Computed properties of La2Ru2Ir2AsP3 (C2)

This crystal was built from LaRuIrAs2 (I-4m2) by replacing 75% of the As by P in an ordered pattern.

Our DFT code relaxed the cell in r2SCAN, with our DFT code's soft PAW datasets, plane waves to 500 eV, Gaussian smearing of 0.1 eV. A copy was also relaxed with the hybrid HSE06 (our DFT code), PBEsol (VASP) and rVV10+SOC (our DFT code).

Computing times, on virtual CPUs of a shared AMD EPYC server
Method | k-points | One run
r2SCAN (our DFT code) | 6×6×6 | 2.3 min on 1 CPU
r2SCAN (VASP) | 6×6×6 | not given
PBEsol (VASP) | 6×6×6 | not given
rVV10+SOC (our DFT code) | 6×6×6 | 2.2 min on 2 CPUs
OFR2 (VASP) | 6×6×6 | not given
r2SCAN+SOC (our DFT code) | 6×6×6 | 3 min on 2 CPUs
HISS (our DFT code) | 6×6×6 | 2.1 min on 6 CPUs
HSE06 (our DFT code) | 6×6×6 | 1.9 min on 6 CPUs
One run is the wall time to compute the 10-atom cell from scratch, at fixed geometry with those k-points, plus any analysis of its bands, orbitals and charges, which differs between methods.

The formation energy's elemental references include orthorhombic P. HSE06 tends to make a metal's bands too wide and its moments too large, so a GGA is often nearer to measurement. The density of states is a broadened average over interpolated bands, and can be 20% or more from the value at the Fermi level itself.

The crystal is monoclinic (C2). Its primitive cell in POSCAR format:
La2Ru2Ir2AsP3
1.0
-3.9991 4.0041 0
-3.999 -4.0039 0
1.9995 2.002 5.7416
P As Ru La Ir
3 1 2 2 2
Direct
0 0.3553 0.7106
0.5 0.858 0.7161
0.5 0.1479 0.2957
0 0.6299 0.2598
0.7491 0.0035 0.5059
0.2509 0.5024 0.5059
0 0.9985 0.997
0.5 0.4963 0.9925
0.7478 0.5029 0.5083
0.2522 0.0054 0.5083

Formation energy (eV/atom): r2SCAN gives −1.064, HSE06 gives −1.146, PBEsol gives −0.985, rVV10+SOC gives −0.855
Volume per atom (Å³): r2SCAN gives 18.39, HSE06 gives 18.03, PBEsol gives 17.79, rVV10+SOC gives 18.96
Density of states within 0.4 eV of E_F (states/eV per atom): r2SCAN gives 0.45, HSE06 gives 0.33, PBEsol gives 0.51, rVV10+SOC gives 0.54

It has no band gap in r2SCAN. It has none in HISS or HSE06 either.

At 0 K, the machine-learned potential MACE-MPA-0 finds a vibration that is very soft or unstable.